Relaxed structures: La2BiO2

The amount of Nb in La2BiO2 was varied, by putting it in place of one La atom in cells of 25 and 10 atoms. In each cell the atoms and the lattice relaxed.

Nb substituting for La in La2BiO2 (I4/mmm), 10% Nb, relaxed in r2SCAN:
{"group": "I4", "cell": {"a": 9.068, "c": 13.657}, "sites": [["Bi", "2a", 0, 0, 0.8012], ["Bi", "8c", 0.0907, 0.2871, 0.2948], ["La", "2a", 0, 0, 0.4623], ["La", "8c", 0.0991, 0.3007, 0.6433], ["La", "8c", 0.1033, 0.3021, 0.9595], ["Nb", "2a", 0, 0, 0.1117], ["O", "4b", 0, 0.5, 0.0475], ["O", "8c", 0.0897, 0.818, 0.0577], ["O", "8c", 0.1056, 0.7986, 0.5522]]}

Nb substituting for La in La2BiO2 (I4/mmm), 10% Nb, relaxed in PBEsol:
{"group": "I4", "cell": {"a": 8.968, "c": 13.486}, "sites": [["Bi", "2a", 0, 0, 0.8009], ["Bi", "8c", 0.0913, 0.2842, 0.2941], ["La", "2a", 0, 0, 0.4623], ["La", "8c", 0.0991, 0.301, 0.6435], ["La", "8c", 0.1026, 0.3013, 0.9592], ["Nb", "2a", 0, 0, 0.1143], ["O", "4b", 0, 0.5, 0.0471], ["O", "8c", 0.0905, 0.8168, 0.058], ["O", "8c", 0.1052, 0.7982, 0.5523]]}

Nb substituting for La in La2BiO2 (I4/mmm), 10% Nb, relaxed in HSE06:
{"group": "I4", "cell": {"a": 9.034, "c": 13.651}, "sites": [["Bi", "2a", 0, 0, 0.8014], ["Bi", "8c", 0.0909, 0.2861, 0.2945], ["La", "2a", 0, 0, 0.4631], ["La", "8c", 0.0988, 0.3008, 0.6432], ["La", "8c", 0.1036, 0.3023, 0.9596], ["Nb", "2a", 0, 0, 0.111], ["O", "4b", 0, 0.5, 0.0474], ["O", "8c", 0.0889, 0.8189, 0.0577], ["O", "8c", 0.1061, 0.7987, 0.5523]]}

Nb substituting for La in La2BiO2 (I4/mmm), 10% Nb, relaxed in HSE12s:
{"group": "I4", "cell": {"a": 9.029, "c": 13.666}, "sites": [["Bi", "2a", 0, 0, 0.8015], ["Bi", "8c", 0.0906, 0.2866, 0.2948], ["La", "2a", 0, 0, 0.4637], ["La", "8c", 0.0989, 0.3009, 0.6429], ["La", "8c", 0.1037, 0.3025, 0.9599], ["Nb", "2a", 0, 0, 0.1094], ["O", "4b", 0, 0.5, 0.0476], ["O", "8c", 0.0888, 0.8192, 0.0575], ["O", "8c", 0.106, 0.7986, 0.5525]]}

Nb substituting for La in La2BiO2 (I4/mmm), 25% Nb, relaxed in r2SCAN:
10
Lattice="4.0449 4.0449 0 -3.9815 3.9815 0 -1.9907 1.9907 6.4712" pbc="T T T"
La -1.991 1.991 1.947
La -1.959 6.004 2.038
O -2.13 3.981 3.347
O -3.982 5.833 3.347
O 0.063 6.175 3.347
O -1.788 8.026 3.347
Nb -3.981 3.981 4.154
La 0.032 4.013 4.567
Bi -1.991 1.991 6.318
Bi -1.959 6.004 6.414

Nb substituting for La in La2BiO2 (I4/mmm), 25% Nb, relaxed in PBEsol:
10
Lattice="3.9912 3.9912 0 -3.9456 3.9456 0 -1.9728 1.9728 6.3966" pbc="T T T"
La -1.973 1.973 1.928
La -1.95 5.941 2.015
O -2.105 3.941 3.31
O -3.95 5.786 3.31
O 0.05 6.096 3.31
O -1.795 7.941 3.31
Nb -3.946 3.946 4.139
La 0.023 3.968 4.5
Bi -1.973 1.973 6.254
Bi -1.95 5.941 6.305

Nb substituting for La in La2BiO2 (I4/mmm), 25% Nb, relaxed in HSE06:
10
Lattice="4.0394 4.0394 0 -3.9634 3.9634 0 -1.9817 1.9817 6.4261" pbc="T T T"
La -1.982 1.982 1.921
La -1.944 5.983 2.019
O -2.131 3.965 3.328
O -3.962 5.796 3.328
O 0.075 6.17 3.328
O -1.757 8.002 3.328
Nb -3.963 3.963 4.123
La 0.038 4.001 4.54
Bi -1.982 1.982 6.258
Bi -1.944 5.983 6.385

Nb substituting for La in La2BiO2 (I4/mmm), 25% Nb, relaxed in HSE12s:
10
Lattice="4.0119 4.0119 0 -3.9663 3.9663 0 -1.9831 1.9831 6.6244" pbc="T T T"
La -1.983 1.983 2.046
La -1.96 5.972 2.06
O -2.108 3.97 3.433
O -3.963 5.825 3.433
O 0.042 6.119 3.433
O -1.813 7.975 3.433
Nb -3.966 3.966 4.112
La 0.023 3.989 4.671
Bi -1.983 1.983 6.504
Bi -1.96 5.972 6.623
